Relaxed structures: BiSb2GaTe6

One point defect at a time was put into BiSb2GaTe6: Sb vacancy (site 1 of 2); Te-on-Sb antisite (site 2 of 2); Te vacancy (next to 2 Ga). The perfect cell has 30 atoms. Its lattice was held, and the atoms relaxed.

BiSb2GaTe6 (P1), relaxed in r2SCAN+D3(BJ):
30
Lattice="0.6464 4.2912 -7.2268 -10.6176 -2.1456 -0.3169 -0.6464 8.5825 7.2268" pbc="T T T"
Te -9.793 2.145 -7.35
Sb -8.105 4.29 -5.992
Sb -1.404 4.291 -5.137
Te -6.328 2.145 -4.673
Te 0 2.146 -3.224
Te 0 6.438 -3.224
Te -3.649 4.293 -2.989
Te -3.649 8.584 -2.989
Bi -8.279 2.145 -2.433
Bi -8.279 6.437 -2.433
Ga -2.407 2.147 -1.95
Ga -2.407 6.438 -1.95
Te -6.778 0 -0.874
Te -6.778 4.291 -0.874
Te -6.778 8.582 -0.874
Te -10.44 2.145 -0.124
Te -10.44 6.436 -0.124
Te -3.436 2.146 0.517
Te -3.436 6.437 0.517
Te -3.436 10.728 0.517
Sb -8.751 4.29 1.235
Sb -8.751 8.581 1.235
Sb -2.05 4.291 2.09
Sb -2.05 8.582 2.09
Te -6.975 2.145 2.554
Te -6.975 6.436 2.554
Te -0.647 6.438 4.002
Te -4.295 8.584 4.238
Bi -8.925 6.437 4.794
Ga -3.053 6.438 5.277

BiSb2GaTe6 (P1), relaxed in rVV10:
30
Lattice="0.6961 4.3954 -7.4166 -10.4706 -2.1977 -0.239 -0.6961 8.7908 7.4166" pbc="T T T"
Te -9.634 2.197 -7.488
Sb -7.917 4.394 -6.109
Sb -1.406 4.395 -5.264
Te -6.128 2.198 -4.727
Te 0.076 2.199 -3.327
Te 0.076 6.594 -3.327
Te -3.654 4.395 -3.033
Te -3.654 8.791 -3.033
Bi -8.086 2.198 -2.422
Bi -8.086 6.593 -2.422
Ga -2.388 2.198 -1.948
Ga -2.388 6.593 -1.948
Te -6.562 0 -0.827
Te -6.562 4.396 -0.827
Te -6.562 8.791 -0.827
Te -10.33 2.197 -0.072
Te -10.33 6.592 -0.072
Te -3.521 2.198 0.575
Te -3.521 6.593 0.575
Te -3.521 10.989 0.575
Sb -8.614 4.394 1.308
Sb -8.614 8.789 1.308
Sb -2.102 4.395 2.153
Sb -2.102 8.79 2.153
Te -6.824 2.198 2.69
Te -6.824 6.593 2.69
Te -0.62 6.594 4.089
Te -4.35 8.791 4.384
Bi -8.782 6.593 4.994
Ga -3.084 6.593 5.469

A neutral Sb vacancy (site 1 of 2) in BiSb2GaTe6 (P1), 30-atom cell, relaxed in r2SCAN+D3(BJ):
29
Lattice="0.6464 4.2912 -7.2268 -10.6176 -2.1456 -0.3169 -0.6464 8.5825 7.2268" pbc="T T T"
Te 0.395 4.421 -6.638
Te -6.274 2.22 -4.695
Te 0.08 2.21 -3.291
Te -3.631 4.25 -3.051
Te 0.001 6.46 -3.138
Bi -8.204 2.186 -2.441
Bi -8.321 6.473 -2.412
Ga -2.321 2.186 -2.15
Ga -2.444 6.358 -2.001
Te -6.867 -0.029 -0.884
Te -6.758 8.613 -0.931
Te -6.74 4.34 -0.84
Te -10.368 2.237 -0.146
Te -10.376 6.463 -0.104
Te -3.417 10.722 0.448
Te -2.572 1.685 0.453
Te -3.418 6.349 0.484
Sb -8.761 4.328 1.227
Sb -8.58 8.526 1.24
Sb -8.703 0.156 1.292
Sb -2.197 8.593 1.907
Sb -1.91 4.174 2.147
Te -6.942 2.192 2.557
Te -7.26 6.554 2.786
Te -0.691 6.386 4.042
Te -4.293 4.205 4.085
Te -4.275 8.582 4.141
Bi -9.509 6.564 4.999
Ga -3.147 6.352 5.231

A neutral Sb vacancy (site 1 of 2) in BiSb2GaTe6 (P1), 30-atom cell, relaxed in rVV10:
29
Lattice="0.6961 4.3954 -7.4166 -10.4706 -2.1977 -0.239 -0.6961 8.7908 7.4166" pbc="T T T"
Te 0.415 4.509 -6.823
Te -6.083 2.265 -4.753
Te 0.116 2.259 -3.376
Te -3.62 4.375 -3.171
Te 0.066 6.628 -3.237
Bi -8.012 2.24 -2.429
Bi -8.124 6.626 -2.412
Ga -2.337 2.245 -2.179
Ga -2.44 6.525 -2.005
Te -6.644 -0.018 -0.824
Te -6.503 4.424 -0.81
Te -6.554 8.826 -0.845
Te -10.268 2.278 -0.093
Te -10.267 6.616 -0.051
Te -2.65 1.712 0.484
Te -3.507 6.523 0.536
Te -3.455 11.044 0.521
Sb -8.603 4.413 1.297
Sb -8.591 0.13 1.363
Sb -8.444 8.679 1.36
Sb -2.225 8.831 1.987
Sb -1.984 4.293 2.176
Te -6.804 2.234 2.682
Te -7.085 6.646 2.935
Te -0.682 6.548 4.12
Te -4.369 4.342 4.264
Te -4.363 8.803 4.279
Bi -9.326 6.711 5.21
Ga -3.189 6.542 5.421

A neutral Te-on-Sb antisite (site 2 of 2) in BiSb2GaTe6 (P1), 30-atom cell, relaxed in r2SCAN+D3(BJ):
30
Lattice="0.6464 4.2912 -7.2268 -10.6176 -2.1456 -0.3169 -0.6464 8.5825 7.2268" pbc="T T T"
Te -9.76 2.185 -7.339
Te -8.158 4.283 -5.904
Sb -1.409 4.296 -5.108
Te -6.353 2.203 -4.735
Te -0.017 2.138 -3.215
Te -0.051 6.419 -3.143
Te -3.653 4.296 -2.989
Te -3.683 8.558 -2.992
Bi -8.321 6.416 -2.465
Bi -8.225 2.084 -2.41
Ga -2.423 2.158 -1.937
Ga -2.417 6.435 -1.865
Te -6.528 0.021 -1.074
Te -6.788 4.298 -0.896
Te -6.782 8.562 -0.901
Te -10.431 2.115 -0.098
Te -10.436 6.438 -0.147
Te -3.445 2.144 0.53
Te -3.443 10.743 0.519
Te -3.48 6.427 0.59
Sb -8.743 4.291 1.226
Sb -8.755 8.571 1.211
Sb -2.061 8.574 2.113
Sb -2.062 4.284 2.154
Te -6.979 2.117 2.51
Te -6.94 6.425 2.481
Te -0.704 6.462 4.036
Te -4.322 8.605 4.179
Bi -8.808 6.507 4.809
Ga -3.116 6.428 5.267

A neutral Te-on-Sb antisite (site 2 of 2) in BiSb2GaTe6 (P1), 30-atom cell, relaxed in rVV10:
30
Lattice="0.6961 4.3954 -7.4166 -10.4706 -2.1977 -0.239 -0.6961 8.7908 7.4166" pbc="T T T"
Te -9.618 2.204 -7.509
Sb -1.441 4.395 -5.225
Te -6.166 2.25 -4.799
Te 0.246 6.595 -3.478
Te 0.067 2.182 -3.331
Te -3.571 4.432 -2.978
Te -3.59 8.7 -2.954
Bi -8.105 6.584 -2.451
Bi -8.134 2.181 -2.438
Ga -2.396 2.207 -1.916
Ga -2.09 6.554 -1.681
Te -6.457 0.009 -0.944
Te -6.571 4.397 -0.872
Te -6.548 8.79 -0.868
Te -10.37 2.248 -0.112
Te -10.357 6.562 -0.105
Te -3.561 2.194 0.605
Te -3.533 11.003 0.581
Te -3.68 6.586 0.711
Te -8.688 0.002 1.281
Sb -8.605 4.412 1.278
Sb -8.565 8.779 1.3
Sb -2.205 4.417 2.212
Sb -2.143 8.753 2.157
Te -6.834 2.159 2.639
Te -6.794 6.584 2.652
Te -0.685 6.618 4.119
Te -4.403 8.823 4.372
Bi -8.765 6.628 5
Ga -3.151 6.588 5.462

A neutral Te vacancy (next to 2 Ga) in BiSb2GaTe6 (P1), 30-atom cell, relaxed in r2SCAN+D3(BJ):
29
Lattice="0.6464 4.2912 -7.2268 -10.6176 -2.1456 -0.3169 -0.6464 8.5825 7.2268" pbc="T T T"
Te 0.567 4.228 -7.038
Sb -2.027 4.323 -5.114
Te -6.198 2.153 -4.678
Te -0.195 2.229 -3.325
Te -0.049 6.333 -3.33
Te -3.471 8.461 -2.888
Bi -8.344 2.15 -2.513
Bi -8.472 6.449 -2.496
Ga -1.729 1.363 -1.332
Ga -1.589 7.202 -1.345
Te -6.804 4.311 -1.077
Te -6.884 8.676 -1.134
Te -6.904 -0.058 -1.017
Te -10.395 2.17 -0.155
Te -10.534 6.495 -0.152
Te -3.579 2.214 0.413
Te -3.442 6.366 0.386
Te -3.662 10.715 0.519
Sb -8.776 0.102 1.137
Sb -8.609 4.316 1.183
Sb -8.214 8.508 1.373
Sb -2.158 4.263 2.069
Sb -2.241 8.634 2.169
Te -6.695 6.372 2.395
Te -7.025 2.115 2.485
Te -0.701 6.446 3.916
Te -4.209 8.579 4.391
Bi -9.388 6.49 4.771
Ga -3.032 6.389 5.36

A neutral Te vacancy (next to 2 Ga) in BiSb2GaTe6 (P1), 30-atom cell, relaxed in rVV10:
29
Lattice="0.6961 4.3954 -7.4166 -10.4706 -2.1977 -0.239 -0.6961 8.7908 7.4166" pbc="T T T"
Te 0.638 4.382 -7.282
Sb -1.602 4.421 -5.353
Te -6.115 2.19 -4.751
Te -0.012 6.487 -3.393
Te -3.539 8.786 -2.932
Bi -8.201 2.145 -2.459
Bi -8.232 6.577 -2.431
Ga -1.688 2.071 -1.383
Ga -1.714 7.357 -1.392
Te -6.581 4.355 -0.981
Te -6.583 8.743 -0.984
Te -6.64 -0.059 -0.912
Te -10.368 2.141 -0.117
Te -10.414 6.55 -0.07
Te -3.586 6.495 0.46
Te -3.628 10.955 0.52
Te -3.857 2.137 0.795
Sb -8.554 4.32 1.249
Sb -8.638 0.043 1.262
Sb -8.395 8.836 1.38
Sb -2.284 4.317 2.148
Sb -2.303 8.789 2.227
Te -6.819 6.547 2.612
Te -6.886 2.119 2.694
Te -0.397 10.908 3.753
Te -0.665 6.569 4.013
Te -4.327 8.898 4.446
Bi -8.931 6.577 4.877
Ga -3.124 6.717 5.436
